Relaxed structures: MgAg6Al

In MgAg6Al, one Al atom in 4 was replaced by Cd or Hg. All runs used one cell of 32 atoms, in which the atoms and the lattice relaxed.

MgAg6Al (P4/mmm), relaxed in r2SCAN:
{"group": "P4/mmm", "cell": {"a": 5.728, "c": 4.155}, "sites": [["Ag", "2f", 0, 0.5, 0], ["Ag", "4k", 0.2529, 0.2529, 0.5], ["Al", "1c", 0.5, 0.5, 0], ["Mg", "1a", 0, 0, 0]]}

MgAg6Al (P4/mmm), relaxed in r2SCAN+rVV10:
{"group": "P4/mmm", "cell": {"a": 5.705, "c": 4.123}, "sites": [["Ag", "2f", 0, 0.5, 0], ["Ag", "4k", 0.2528, 0.2528, 0.5], ["Al", "1c", 0.5, 0.5, 0], ["Mg", "1a", 0, 0, 0]]}

MgAg6Al (P4/mmm), relaxed in HSE06:
{"group": "P4/mmm", "cell": {"a": 5.773, "c": 4.177}, "sites": [["Ag", "2f", 0, 0.5, 0], ["Ag", "4k", 0.253, 0.253, 0.5], ["Al", "1c", 0.5, 0.5, 0], ["Mg", "1a", 0, 0, 0]]}

Cd substituting for Al in MgAg6Al (P4/mmm), 1 in 4, relaxed in r2SCAN:
{"group": "I4/mmm", "cell": {"a": 11.584, "c": 8.207}, "sites": [["Ag", "8i", 0, 0.252, 0], ["Ag", "8j", 0, 0.2534, 0.5], ["Ag", "16k", 0.1231, 0.3769, 0.25], ["Ag", "16m", 0.125, 0.125, 0.2447], ["Al", "2a", 0, 0, 0], ["Al", "4c", 0, 0.5, 0], ["Cd", "2b", 0, 0, 0.5], ["Mg", "8h", 0.2482, 0.2482, 0.5]]}

Cd substituting for Al in MgAg6Al (P4/mmm), 1 in 4, relaxed in PBEsol:
{"group": "I4/mmm", "cell": {"a": 11.489, "c": 8.108}, "sites": [["Ag", "8i", 0, 0.2518, 0], ["Ag", "8j", 0, 0.2532, 0.5], ["Ag", "16k", 0.1231, 0.3769, 0.25], ["Ag", "16m", 0.1248, 0.1248, 0.2452], ["Al", "2a", 0, 0, 0], ["Al", "4c", 0, 0.5, 0], ["Cd", "2b", 0, 0, 0.5], ["Mg", "8h", 0.2485, 0.2485, 0.5]]}

Cd substituting for Al in MgAg6Al (P4/mmm), 1 in 4, relaxed in r2SCAN+rVV10:
{"group": "I4/mmm", "cell": {"a": 11.537, "c": 8.136}, "sites": [["Ag", "8i", 0, 0.253, 0], ["Ag", "8j", 0, 0.2519, 0.5], ["Ag", "16k", 0.1231, 0.3769, 0.25], ["Ag", "16m", 0.125, 0.125, 0.2551], ["Al", "2b", 0, 0, 0.5], ["Al", "4c", 0, 0.5, 0], ["Cd", "2a", 0, 0, 0], ["Mg", "8h", 0.2482, 0.2482, 0]]}

Cd substituting for Al in MgAg6Al (P4/mmm), 1 in 4, relaxed in HSE06:
{"group": "I4/mmm", "cell": {"a": 11.665, "c": 8.272}, "sites": [["Ag", "8i", 0, 0.2521, 0], ["Ag", "8j", 0, 0.2536, 0.5], ["Ag", "16k", 0.123, 0.377, 0.25], ["Ag", "16m", 0.125, 0.125, 0.2445], ["Al", "2a", 0, 0, 0], ["Al", "4c", 0, 0.5, 0], ["Cd", "2b", 0, 0, 0.5], ["Mg", "8h", 0.248, 0.248, 0.5]]}

Hg substituting for Al in MgAg6Al (P4/mmm), 1 in 4, relaxed in r2SCAN:
{"group": "I4/mmm", "cell": {"a": 11.564, "c": 8.258}, "sites": [["Ag", "8i", 0, 0.2522, 0], ["Ag", "8j", 0, 0.2549, 0.5], ["Ag", "16k", 0.1231, 0.3769, 0.25], ["Ag", "16m", 0.1255, 0.1255, 0.2435], ["Al", "2a", 0, 0, 0], ["Al", "4c", 0, 0.5, 0], ["Hg", "2b", 0, 0, 0.5], ["Mg", "8h", 0.2485, 0.2485, 0.5]]}

Hg substituting for Al in MgAg6Al (P4/mmm), 1 in 4, relaxed in PBEsol:
{"group": "I4/mmm", "cell": {"a": 11.477, "c": 8.144}, "sites": [["Ag", "8i", 0, 0.2518, 0], ["Ag", "8j", 0, 0.2543, 0.5], ["Ag", "16k", 0.1231, 0.3769, 0.25], ["Ag", "16m", 0.1253, 0.1253, 0.2444], ["Al", "2a", 0, 0, 0], ["Al", "4c", 0, 0.5, 0], ["Hg", "2b", 0, 0, 0.5], ["Mg", "8h", 0.2487, 0.2487, 0.5]]}

Hg substituting for Al in MgAg6Al (P4/mmm), 1 in 4, relaxed in r2SCAN+rVV10:
{"group": "I4/mmm", "cell": {"a": 11.516, "c": 8.185}, "sites": [["Ag", "8i", 0, 0.2517, 0], ["Ag", "8j", 0, 0.2544, 0.5], ["Ag", "16k", 0.1232, 0.3768, 0.25], ["Ag", "16m", 0.1255, 0.1255, 0.2444], ["Al", "2a", 0, 0, 0], ["Al", "4c", 0, 0.5, 0], ["Hg", "2b", 0, 0, 0.5], ["Mg", "8h", 0.2487, 0.2487, 0.5]]}

Hg substituting for Al in MgAg6Al (P4/mmm), 1 in 4, relaxed in HSE06:
{"group": "I4/mmm", "cell": {"a": 11.629, "c": 8.339}, "sites": [["Ag", "8i", 0, 0.2524, 0], ["Ag", "8j", 0, 0.2547, 0.5], ["Ag", "16k", 0.1231, 0.3769, 0.25], ["Ag", "16m", 0.1253, 0.1253, 0.2437], ["Al", "2a", 0, 0, 0], ["Al", "4c", 0, 0.5, 0], ["Hg", "2b", 0, 0, 0.5], ["Mg", "8h", 0.2484, 0.2484, 0.5]]}
